Relaxed structures: PbSiGe2

Films of PbSiGe2 with (11-20) faces were cut to different thicknesses. Each has the bulk's composition, and bare surfaces. Indices refer to the conventional cell of the ordered crystal (R3m). On the cubic axes of the simpler crystal in which Si and Pb aren't told apart, (11-20) is of the type {110}. The in-plane lattice was held at the bulk's, and all atoms relaxed.

The (11-20) surface of PbSiGe2 (R3m), 6.3 Å film, relaxed in PBE:
12
Lattice="7.4655 -0.0001 0 -2.3932 6.9191 0 0 0 17.2268" pbc="T T F"
Ge 6.005 0.411 5.988
Pb 6.31 3.217 6.572
Ge 1.284 4.546 7.139
Si 4.045 0.01 7.332
Pb 7.109 0.403 8.613
Ge 2.396 1.17 8.613
Si 2.828 3.507 8.613
Ge 4.996 4.496 8.613
Si 4.045 0.01 9.895
Ge 1.284 4.546 10.088
Pb 6.31 3.217 10.654
Ge 6.005 0.411 11.239

The (11-20) surface of PbSiGe2 (R3m), 8.5 Å film, relaxed in PBE:
16
Lattice="7.4655 -0.0001 0 -2.3932 6.9191 0 0 0 19.3403" pbc="T T F"
Ge 5.958 0.61 5.825
Ge 1.553 4.48 6.509
Pb -0.985 3.191 6.804
Si 1.635 6.851 7.114
Pb 7.325 0.11 8.358
Ge 2.547 1.097 8.645
Si 2.424 3.605 8.663
Ge 4.761 4.272 8.662
Si 3.621 0.145 10.678
Ge 5.958 0.813 10.678
Ge 1.35 4.556 10.695
Pb 6.128 3.57 10.982
Si 2.832 3.391 12.226
Pb -2.182 6.651 12.536
Ge 2.749 1.021 12.832
Ge 4.762 4.069 13.515

The (11-20) surface of PbSiGe2 (R3m), 10.6 Å film, relaxed in PBE:
20
Lattice="7.4655 -0.0001 0 -2.3932 6.9191 0 0 0 21.4537" pbc="T T F"
Ge 5.993 0.543 5.878
Ge 1.602 4.475 6.483
Pb -0.932 3.171 6.716
Si 1.647 6.828 7.161
Pb 7.316 0.07 8.411
Ge 4.756 4.241 8.49
Ge 2.546 1.088 8.688
Si 2.418 3.608 8.656
Si 3.645 0.106 10.727
Ge 5.984 0.837 10.727
Pb -1.231 3.583 10.727
Ge 1.422 4.507 10.727
Ge 2.546 1.088 12.766
Si 2.418 3.608 12.798
Pb 7.316 0.07 13.043
Ge 4.756 4.241 12.964
Si 1.647 6.828 14.293
Pb -0.932 3.171 14.737
Ge 1.602 4.475 14.971
Ge 5.993 0.543 15.576

The (11-20) surface of PbSiGe2 (R3m), 12.7 Å film, relaxed in PBE:
24
Lattice="7.4655 -0.0001 0 -2.3932 6.9191 0 0 0 23.5671" pbc="T T F"
Ge 5.926 0.587 5.769
Ge 1.59 4.448 6.566
Pb -0.949 3.155 6.77
Si 1.696 6.82 7.196
Pb 7.358 0.061 8.243
Ge 4.779 4.242 8.6
Ge 2.583 1.055 8.725
Si 2.453 3.571 8.712
Ge 5.983 0.824 10.519
Si 3.68 0.075 10.739
Pb -1.229 3.555 10.823
Ge 1.422 4.473 10.767
Pb -0.033 0.095 12.744
Ge 2.619 1.013 12.8
Si 2.483 3.534 12.829
Ge 4.787 4.284 13.048
Ge 1.386 4.514 14.842
Si 3.65 0.111 14.855
Ge 5.975 0.782 14.967
Pb 6.161 3.521 15.324
Si 2.893 3.36 16.371
Pb -2.145 6.614 16.797
Ge 2.787 0.989 17.001
Ge 4.729 4.046 17.798
